Relaxed structures: CoCuSi4

One point defect at a time was put into CoCuSi4: Cu-on-Si antisite (10-fold site); Cu vacancy; Co interstitial. The perfect cell has 24 atoms. Its lattice was held, and the atoms relaxed.

A neutral Cu-on-Si antisite (10-fold site) in CoCuSi4 (R-3m), 24-atom cell, relaxed in PBE:
{"group": "R3m", "cell": {"a": 7.762, "c": 19.006}, "sites": [["Co", "3a", 0, 0, 0.4887], ["Co", "9b", 0.0133, 0.5066, 0.5058], ["Cu", "3a", 0, 0, 0.1274], ["Cu", "3a", 0, 0, 0.9997], ["Cu", "9b", 0.1751, 0.3502, 0.3326], ["Si", "3a", 0, 0, 0.3703], ["Si", "3a", 0, 0, 0.6091], ["Si", "3a", 0, 0, 0.8743], ["Si", "9b", 0.0027, 0.5014, 0.8665], ["Si", "9b", 0.1679, 0.3357, 0.957], ["Si", "9b", 0.1696, 0.3391, 0.4626], ["Si", "9b", 0.1713, 0.3427, 0.7191]]}

A neutral Cu vacancy in CoCuSi4 (R-3m), 24-atom cell, relaxed in PBE:
23
Lattice="0 -4.4816 -6.3354 -3.8812 2.2408 -6.3354 3.8812 2.2408 -6.3354" pbc="T T T"
Si -0.093 0.002 -16.527
Co -2.003 -1.12 -15.563
Si 2.059 -1.292 -13.685
Si 0.07 2.352 -13.506
Si -2.065 -1.123 -13.294
Cu 0.092 -2.238 -12.655
Cu 1.964 0.882 -12.716
Si -0.081 0.016 -11.779
Si 1.908 1.085 -10.273
Si 0.015 -2.248 -10.198
Si -1.966 1.175 -10.146
Co -0.033 0.002 -9.487
Co 3.861 0.002 -9.487
Si -1.966 -1.17 -8.829
Si 0.015 2.253 -8.777
Si 1.908 -1.08 -8.702
Si -0.081 -0.011 -7.196
Cu 1.964 -0.877 -6.259
Si -2.065 1.128 -5.681
Si 0.07 -2.347 -5.468
Si 2.059 1.297 -5.289
Co -2.003 1.125 -3.412
Si -0.093 0.003 -2.448

A neutral Co interstitial in CoCuSi4 (R-3m), 24-atom cell, relaxed in PBE:
25
Lattice="0 -4.4816 -6.3354 -3.8812 2.2408 -6.3354 3.8812 2.2408 -6.3354" pbc="T T T"
Si 0.055 0.032 -16.568
Co 1.956 -1.063 -15.654
Co 0.058 2.225 -15.654
Cu 0.206 0.119 -13.955
Si -1.901 -1.097 -13.835
Si 2.208 -1.079 -13.344
Si 0.17 2.451 -13.344
Cu -0.042 -2.142 -12.653
Cu -1.876 1.035 -12.653
Cu -3.553 -2.051 -12.588
Si 0.149 0.086 -11.57
Si -0.033 -2.177 -10.212
Si -1.902 1.06 -10.212
Si 2.01 1.16 -10.111
Co 0.08 0.046 -9.345
Si 1.953 -1.16 -8.837
Si -0.028 2.271 -8.837
Si -1.776 -1.026 -8.614
Si 0.024 0.014 -7.045
Co -1.857 -1.072 -6.159
Si 2.027 1.17 -5.701
Si 0.01 -2.13 -5.304
Si -1.84 1.073 -5.304
Co 1.911 1.104 -3.455
Si 0.051 0.029 -2.46
